Crystal record: Na4SrBi2 (R-3m)

The starting structure is a calculated one from the Alexandria database (agm005899522).

Structure relaxed by HSE06 in our DFT code. Also run on that structure: revTPSS (VASP). Relaxed separately: r2SCAN (our DFT code) and the machine-learned potential PET-OMat-S.

Computing times, on virtual CPUs of a shared AMD EPYC server
Method | k-points | One run
HSE06 (our DFT code) | 6×6×6 | 38 s on 6 CPUs
HSE06 (VASP) | 3×3×3 | not given
r2SCAN (our DFT code) | 6×6×6 | 40 s on 1 CPU
revTPSS (VASP) | 6×6×6 | not given
TM (VASP) | 6×6×6 | not given
HSE12s (VASP) | 3×3×3 | not given
PET-OMat-S | n/a | under 1 s on 1 CPU
One run is the wall time to compute the 7-atom cell from scratch, at fixed geometry with those k-points, plus any analysis of its bands, orbitals and charges, which differs between methods. Semilocal runs correct the energies, forces and stresses of HSE06 (VASP) and HSE12s (VASP) for a coarse k-mesh, and a single run's time leaves them out.

Spin-orbit coupling is left out of the properties listed below, though the crystal holds Bi.

Trigonal, R-3m (No. 166, hexagonal axes), with a = 5.353 Å, c = 26.697 Å
Na 6c (0, 0, 0.1376), 6c (0, 0, 0.4089)
Sr 3a (0, 0, 0)
Bi 6c (0, 0, 0.2593)

At 0 K, PBEsol in our DFT code finds no imaginary vibration at the zone centre, though PET-OMat-S finds a vibration that is very soft or unstable.

Band gap (eV): HSE06 gives 0.36, r2SCAN gives 0.47, revTPSS gives 0.04
Formation energy (eV/atom): HSE06 gives −0.602, r2SCAN gives −0.656, PET-OMat-S gives −0.497
Volume per atom (Å³): HSE06 gives 31.55, r2SCAN gives 31.49, PET-OMat-S gives 32.39
Bulk modulus (GPa): PET-OMat-S gives 20
Harmonic-mean electron mass (m_e): r2SCAN gives 0.055
Harmonic-mean hole mass (m_e): r2SCAN gives 0.43
Shear modulus (GPa): PET-OMat-S gives 12
Debye temperature from elasticity (K): PET-OMat-S gives 173
Highest TO phonon at Γ (cm⁻¹): PET-OMat-S gives 184

In HSE06 the gap is indirect; the conduction edge is mainly Bi s and Na s.